Relaxed structures: Ni3Cu3Sn2

Biaxial strain was applied to Ni3Cu3Sn2 in the (001) plane. Positive strain is tensile. Indices refer to the conventional cell of the ordered crystal (Amm2). On the hexagonal axes of the simpler crystal in which Ni and Cu aren't told apart, (001) is of the type {10-10}. The atoms and the rest of the lattice relaxed, so that the only stress is the imposed one.

Ni3Cu3Sn2 (Amm2), -1.5% biaxial strain in the (001) plane, relaxed in PBEsol (VASP):
{"group": "Amm2", "cell": {"a": 4.182, "b": 5.275, "c": 9.34}, "sites": [["Cu", "2b", 0.5, 0, 0.1554], ["Cu", "4d", 0, 0.2334, 0.0774], ["Ni", "2a", 0, 0, 0.8367], ["Ni", "4e", 0.5, 0.2445, 0.9217], ["Sn", "2a", 0, 0, 0.337], ["Sn", "2b", 0.5, 0, 0.6728]]}

Ni3Cu3Sn2 (Amm2), -0.75% biaxial strain in the (001) plane, relaxed in PBEsol (VASP):
{"group": "Amm2", "cell": {"a": 4.214, "b": 5.315, "c": 9.26}, "sites": [["Cu", "2b", 0.5, 0, 0.1558], ["Cu", "4d", 0, 0.232, 0.0783], ["Ni", "2a", 0, 0, 0.8363], ["Ni", "4e", 0.5, 0.2448, 0.9208], ["Sn", "2a", 0, 0, 0.338], ["Sn", "2b", 0.5, 0, 0.6717]]}

Ni3Cu3Sn2 (Amm2), +0.75% biaxial strain in the (001) plane, relaxed in PBEsol (VASP):
{"group": "Amm2", "cell": {"a": 4.278, "b": 5.396, "c": 9.117}, "sites": [["Cu", "2b", 0.5, 0, 0.1559], ["Cu", "4d", 0, 0.2298, 0.0797], ["Ni", "2a", 0, 0, 0.836], ["Ni", "4e", 0.5, 0.2459, 0.9194], ["Sn", "2a", 0, 0, 0.3397], ["Sn", "2b", 0.5, 0, 0.6703]]}

Ni3Cu3Sn2 (Amm2), +1.5% biaxial strain in the (001) plane, relaxed in PBEsol (VASP):
{"group": "Amm2", "cell": {"a": 4.31, "b": 5.436, "c": 9.052}, "sites": [["Cu", "2b", 0.5, 0, 0.1558], ["Cu", "4d", 0, 0.2287, 0.0803], ["Ni", "2a", 0, 0, 0.8358], ["Ni", "4e", 0.5, 0.2465, 0.9188], ["Sn", "2a", 0, 0, 0.3407], ["Sn", "2b", 0.5, 0, 0.6696]]}

Ni3Cu3Sn2 (Amm2), +1.5% biaxial strain in the (001) plane, other dimensions held, relaxed in PBEsol (VASP):
{"group": "Amm2", "cell": {"a": 4.31, "b": 5.436, "c": 9.186}, "sites": [["Cu", "2b", 0.5, 0, 0.1553], ["Cu", "4d", 0, 0.229, 0.0794], ["Ni", "2a", 0, 0, 0.836], ["Ni", "4e", 0.5, 0.2462, 0.9196], ["Sn", "2a", 0, 0, 0.3399], ["Sn", "2b", 0.5, 0, 0.6707]]}
